Relaxed structures: InGaSe2

The amount of Cd in a sheet of InGaSe2 was varied, by putting it in place of one In atom in cells of 36 and 16 atoms. In each cell the atoms and the in-plane lattice relaxed.

Cd substituting for In in a sheet of InGaSe2, 11.1% Cd, spin-polarized, relaxed in PBEsol (VASP):
36
Lattice="11.6605 0 0 -5.8302 10.0983 0 0 0 18.1145" pbc="T T F"
Se 5.83 3.378 6.49
Se 0 6.735 6.505
Se 3.897 6.726 6.49
Se 7.763 6.726 6.49
Se -1.941 10.097 6.505
Se 1.941 10.097 6.505
Se 1.96 3.376 6.586
Se 9.7 3.376 6.586
Se 5.83 10.079 6.586
Ga 3.927 2.235 7.643
Ga 7.733 2.235 7.643
Ga -1.955 5.65 7.643
Ga 1.955 5.65 7.643
Ga 5.83 5.61 7.644
Ga -3.859 8.946 7.643
Ga 3.859 8.946 7.643
Ga 0 8.976 7.623
Ga 0 2.244 7.661
In 3.91 2.245 10.248
In 7.75 2.245 10.248
In -1.956 5.63 10.248
In 1.956 5.63 10.248
In -3.876 8.955 10.248
In 0 8.976 10.227
In 3.876 8.955 10.248
Cd 0 2.244 10.288
In 5.83 5.61 10.26
Se 1.981 3.388 11.522
Se 9.68 3.388 11.522
Se 5.83 10.055 11.522
Se 5.83 3.372 11.606
Se 0 6.741 11.576
Se 3.892 6.729 11.606
Se 7.769 6.729 11.606
Se -1.936 10.094 11.576
Se 1.936 10.094 11.576

Cd substituting for In in a sheet of InGaSe2, 25% Cd, spin-polarized, relaxed in PBEsol (VASP):
16
Lattice="7.8265 0 0 -3.9132 6.7779 0 0 0 18.1145" pbc="T T F"
Se 3.913 0 6.519
Se 1.968 3.395 6.554
Se 5.859 3.395 6.554
Se 3.913 6.765 6.554
Ga 0 2.259 7.617
Ga 3.913 2.242 7.659
Ga -1.942 5.657 7.659
Ga 1.942 5.657 7.659
Cd 0 2.259 10.258
In 3.913 2.269 10.265
In -1.965 5.643 10.265
In 1.965 5.643 10.265
Se 1.964 3.393 11.525
Se 5.863 3.393 11.525
Se 3.913 6.77 11.525
Se 3.913 0 11.555
